Relaxed structures: Cd4S3Se

Biaxial strain was applied to Cd4S3Se in the (0001) plane. Positive strain is tensile. The atoms and the rest of the lattice relaxed, so that the only stress is the imposed one.

Cd4S3Se (P3m1), relaxed in PBE (VASP):
{"group": "P3m1", "cell": {"a": 4.245, "c": 13.843}, "sites": [["Cd", "1a", 0, 0, 0.2423], ["Cd", "1a", 0, 0, 0.7528], ["Cd", "1c", "2/3", "1/3", 0.5084], ["Cd", "1c", "2/3", "1/3", 0.9975], ["S", "1a", 0, 0, 0.9389], ["S", "1c", "2/3", "1/3", 0.1836], ["S", "1c", "2/3", "1/3", 0.6941], ["Se", "1a", 0, 0, 0.4364]]}

Cd4S3Se (P3m1), relaxed in PBE+D3(BJ) (GPAW):
{"group": "P3m1", "cell": {"a": 4.178, "c": 13.643}, "sites": [["Cd", "1a", 0, 0, 0.2423], ["Cd", "1a", 0, 0, 0.7528], ["Cd", "1c", "2/3", "1/3", 0.5088], ["Cd", "1c", "2/3", "1/3", 0.9976], ["S", "1a", 0, 0, 0.9388], ["S", "1c", "2/3", "1/3", 0.1836], ["S", "1c", "2/3", "1/3", 0.6941], ["Se", "1a", 0, 0, 0.436]]}

Cd4S3Se (P3m1), -0.5% biaxial strain in the (0001) plane, relaxed in PBE (VASP):
{"group": "P3m1", "cell": {"a": 4.224, "c": 13.903}, "sites": [["Cd", "1a", 0, 0, 0.2428], ["Cd", "1a", 0, 0, 0.7533], ["Cd", "1c", "2/3", "1/3", 0.5089], ["Cd", "1c", "2/3", "1/3", 0.998], ["S", "1a", 0, 0, 0.9384], ["S", "1c", "2/3", "1/3", 0.1832], ["S", "1c", "2/3", "1/3", 0.6936], ["Se", "1a", 0, 0, 0.4359]]}

Cd4S3Se (P3m1), -1% biaxial strain in the (0001) plane, relaxed in PBE (VASP):
{"group": "P3m1", "cell": {"a": 4.203, "c": 13.963}, "sites": [["Cd", "1a", 0, 0, 0.2433], ["Cd", "1a", 0, 0, 0.7537], ["Cd", "1c", "2/3", "1/3", 0.5095], ["Cd", "1c", "2/3", "1/3", 0.9985], ["S", "1a", 0, 0, 0.9379], ["S", "1c", "2/3", "1/3", 0.1827], ["S", "1c", "2/3", "1/3", 0.693], ["Se", "1a", 0, 0, 0.4354]]}

Cd4S3Se (P3m1), -1.5% biaxial strain in the (0001) plane, relaxed in PBE (VASP):
{"group": "P3m1", "cell": {"a": 4.181, "c": 14.023}, "sites": [["Cd", "1a", 0, 0, 0.2439], ["Cd", "1a", 0, 0, 0.7542], ["Cd", "1c", "2/3", "1/3", 0.5099], ["Cd", "1c", "2/3", "1/3", 0.9991], ["S", "1a", 0, 0, 0.9374], ["S", "1c", "2/3", "1/3", 0.1822], ["S", "1c", "2/3", "1/3", 0.6925], ["Se", "1a", 0, 0, 0.4348]]}

Cd4S3Se (P3m1), -1.5% biaxial strain in the (0001) plane, relaxed in PBE+D3(BJ) (GPAW):
{"group": "P3m1", "cell": {"a": 4.115, "c": 13.836}, "sites": [["Cd", "1a", 0, 0, 0.2441], ["Cd", "1a", 0, 0, 0.7545], ["Cd", "1c", "2/3", "1/3", 0.5105], ["Cd", "1c", "2/3", "1/3", 0.9993], ["S", "1a", 0, 0, 0.9371], ["S", "1c", "2/3", "1/3", 0.1819], ["S", "1c", "2/3", "1/3", 0.6923], ["Se", "1a", 0, 0, 0.4343]]}

Cd4S3Se (P3m1), -1.5% biaxial strain in the (0001) plane, other dimensions held, relaxed in PBE (VASP):
{"group": "P3m1", "cell": {"a": 4.181, "c": 13.843}, "sites": [["Cd", "1a", 0, 0, 0.2431], ["Cd", "1a", 0, 0, 0.7536], ["Cd", "1c", "2/3", "1/3", 0.5094], ["Cd", "1c", "2/3", "1/3", 0.9984], ["S", "1a", 0, 0, 0.9381], ["S", "1c", "2/3", "1/3", 0.1828], ["S", "1c", "2/3", "1/3", 0.6933], ["Se", "1a", 0, 0, 0.4353]]}
